Relaxed structures: PdPt3Ni4Si8

Hydrostatic pressure was applied to PdPt3Ni4Si8. The atoms and the lattice relaxed at each pressure.

PdPt3Ni4Si8 (Pm), at 5 GPa, relaxed in PBEsol (VASP):
{"group": "Pm", "cell": {"a": 7.812, "b": 3.43, "c": 7.815, "beta": 94.7}, "sites": [["Ni", "1a", 0.603, 0, 0.91], ["Ni", "1a", 0.9088, 0, 0.0914], ["Ni", "1b", 0.0828, 0.5, 0.9018], ["Ni", "1b", 0.9013, 0.5, 0.5973], ["Pd", "1a", 0.4111, 0, 0.6071], ["Pt", "1a", 0.0951, 0, 0.4084], ["Pt", "1b", 0.4034, 0.5, 0.0861], ["Pt", "1b", 0.5988, 0.5, 0.4066], ["Si", "1a", 0.2892, 0, 0.8812], ["Si", "1a", 0.3782, 0, 0.2984], ["Si", "1a", 0.7989, 0, 0.3702], ["Si", "1a", 0.8835, 0, 0.7983], ["Si", "1b", 0.1065, 0.5, 0.19], ["Si", "1b", 0.1901, 0.5, 0.635], ["Si", "1b", 0.6347, 0.5, 0.7167], ["Si", "1b", 0.7146, 0.5, 0.1016]]}

PdPt3Ni4Si8 (Pm), at 10 GPa, relaxed in PBEsol (VASP):
{"group": "Pm", "cell": {"a": 7.751, "b": 3.406, "c": 7.753, "beta": 94.59}, "sites": [["Ni", "1a", 0.6031, 0, 0.9109], ["Ni", "1a", 0.9103, 0, 0.0911], ["Ni", "1b", 0.0811, 0.5, 0.902], ["Ni", "1b", 0.901, 0.5, 0.5961], ["Pd", "1a", 0.4119, 0, 0.6077], ["Pt", "1a", 0.0954, 0, 0.4097], ["Pt", "1b", 0.4037, 0.5, 0.0849], ["Pt", "1b", 0.598, 0.5, 0.4064], ["Si", "1a", 0.2873, 0, 0.8811], ["Si", "1a", 0.3779, 0, 0.2979], ["Si", "1a", 0.7987, 0, 0.369], ["Si", "1a", 0.883, 0, 0.7972], ["Si", "1b", 0.1071, 0.5, 0.1906], ["Si", "1b", 0.1905, 0.5, 0.636], ["Si", "1b", 0.635, 0.5, 0.7177], ["Si", "1b", 0.716, 0.5, 0.1016]]}

PdPt3Ni4Si8 (Pm), at 20 GPa, relaxed in PBEsol (VASP):
{"group": "Pm", "cell": {"a": 7.639, "b": 3.37, "c": 7.64, "beta": 94.41}, "sites": [["Ni", "1a", 0.6034, 0, 0.9125], ["Ni", "1a", 0.9128, 0, 0.0905], ["Ni", "1b", 0.0781, 0.5, 0.9024], ["Ni", "1b", 0.9004, 0.5, 0.5941], ["Pd", "1a", 0.4133, 0, 0.6088], ["Pt", "1a", 0.0957, 0, 0.412], ["Pt", "1b", 0.4043, 0.5, 0.0829], ["Pt", "1b", 0.5966, 0.5, 0.406], ["Si", "1a", 0.2838, 0, 0.8814], ["Si", "1a", 0.3774, 0, 0.2969], ["Si", "1a", 0.7981, 0, 0.3672], ["Si", "1a", 0.8825, 0, 0.7951], ["Si", "1b", 0.1079, 0.5, 0.1918], ["Si", "1b", 0.1916, 0.5, 0.6376], ["Si", "1b", 0.6354, 0.5, 0.7196], ["Si", "1b", 0.7187, 0.5, 0.1014]]}
